Relaxed structures: BeCl2

The amount of Se in BeCl2 was varied, by putting it in place of one Cl atom in cells of 30, 12 and 6 atoms. In each cell the atoms and the lattice relaxed.

Se substituting for Cl in BeCl2 (Ibam), 5% Se, spin-polarized, relaxed in r2SCAN+D3(BJ) (VASP):
30
Lattice="-7.6339 -4.8247 2.6056 7.7258 -4.9733 -2.6066 2.5133 4.8752 7.8166" pbc="T T T"
Cl 1.161 -8.664 0.01
Cl 3.71 -6.058 -0.006
Cl 6.608 -3.85 0.024
Se 1.327 -3.73 0.004
Be 2.609 -4.963 1.312
Be -2.495 -4.861 1.304
Be -0.039 0.035 1.306
Cl 1.558 -6.089 2.642
Cl -3.596 -5.991 2.583
Cl 3.736 -3.858 2.601
Cl -1.423 -3.771 2.624
Cl 6.233 -1.171 2.587
Cl 1.064 -1.086 2.589
Be -2.512 -4.893 3.913
Be 2.629 -4.931 3.91
Be 5.135 -0.084 3.903
Be -0.007 0.01 3.909
Cl -3.609 -3.807 5.216
Cl 1.517 -3.799 5.177
Cl 4.064 -1.227 5.18
Cl -1.066 -1.108 5.23
Cl 6.218 1.029 5.2
Cl 1.105 1.112 5.196
Be 2.583 -4.884 6.513
Be 5.11 -0.086 6.501
Be 0.028 0.016 6.507
Cl 1.161 -1.061 7.819
Cl -1.069 1.106 7.814
Cl 1.355 3.85 7.811
Cl -4.019 -1.028 7.856

Se substituting for Cl in BeCl2 (Ibam), 5% Se, spin-polarized, relaxed in PBE+D3(BJ) (VASP):
30
Lattice="-7.6977 -4.8915 2.598 7.7902 -5.042 -2.5989 2.5344 4.9426 7.794" pbc="T T T"
Cl 1.163 -8.798 0.012
Cl 3.716 -6.132 -0.005
Cl 6.668 -3.927 0.024
Se 1.318 -3.805 0.003
Be 2.611 -5.032 1.306
Be -2.502 -4.916 1.302
Be -0.037 0.028 1.301
Cl 1.569 -6.164 2.64
Cl -3.603 -6.058 2.569
Cl 3.749 -3.924 2.585
Cl -1.437 -3.822 2.623
Cl 6.279 -1.172 2.581
Cl 1.069 -1.094 2.579
Be -2.527 -4.956 3.901
Be 2.648 -5.001 3.898
Be 5.173 -0.087 3.894
Be -0.003 0.006 3.896
Cl -3.634 -3.873 5.201
Cl 1.539 -3.866 5.165
Cl 4.096 -1.237 5.16
Cl -1.056 -1.11 5.224
Cl 6.253 1.026 5.194
Cl 1.112 1.121 5.172
Be 2.61 -4.955 6.495
Be 5.134 -0.091 6.485
Be 0.041 0.026 6.488
Cl -4.054 -1.029 7.831
Cl 1.186 -1.044 7.797
Cl -1.06 1.116 7.791
Cl 1.382 3.905 7.786

Se substituting for Cl in BeCl2 (Ibam), 12.5% Se, spin-polarized, relaxed in r2SCAN+D3(BJ) (VASP):
12
Lattice="2.4131 4.927 2.6203 2.6638 -5.0545 2.6159 5.0592 -0.1326 -5.2187" pbc="T T T"
Be 5.089 -0.112 -3.917
Cl 6.249 -1.192 -2.618
Cl 4.016 0.975 -2.588
Cl 6.379 3.691 -2.541
Be 5.112 -0.132 -1.297
Cl 4.036 -1.316 -0.048
Cl 6.175 0.95 0.032
Be 5.043 -0.168 1.311
Cl 3.769 -3.958 2.592
Cl 6.134 -1.258 2.634
Se 3.779 1.096 2.605
Be 5.035 -0.136 3.937

Se substituting for Cl in BeCl2 (Ibam), 12.5% Se, spin-polarized, relaxed in PBE+D3(BJ) (VASP):
12
Lattice="2.4165 4.9974 2.6103 2.665 -5.1245 2.6041 5.0659 -0.1341 -5.199" pbc="T T T"
Be 5.108 -0.103 -3.906
Cl 6.286 -1.172 -2.611
Cl 4.034 0.985 -2.578
Cl 6.401 3.743 -2.513
Be 5.13 -0.123 -1.289
Cl 4.049 -1.325 -0.065
Cl 6.179 0.956 0.051
Be 5.034 -0.177 1.309
Cl 3.76 -4.013 2.56
Cl 6.128 -1.272 2.626
Se 3.75 1.077 2.592
Be 5.024 -0.145 3.917

Se substituting for Cl in BeCl2 (Ibam), 25% Se, spin-polarized, relaxed in r2SCAN+D3(BJ) (VASP):
6
Lattice="-5.0238 0.2617 0 0 0 -5.2632 -2.2572 -4.9205 2.6316" pbc="T T T"
Be -5.022 0.25 -3.956
Cl -6.154 -3.6 -2.632
Cl -3.874 -0.825 -2.632
Be -5.022 0.25 -1.307
Se -3.502 -3.684 0
Cl -1.037 -1.185 0

Se substituting for Cl in BeCl2 (Ibam), 25% Se, spin-polarized, relaxed in PBE+D3(BJ) (VASP):
6
Lattice="-4.9824 0.282 0 0 0 -5.2443 -2.2211 -4.9655 2.6221" pbc="T T T"
Be -4.984 0.272 -3.942
Cl -6.091 -3.606 -2.622
Cl -3.814 -0.794 -2.622
Be -4.984 0.272 -1.303
Se -3.483 -3.741 0
Cl -1.015 -1.206 0
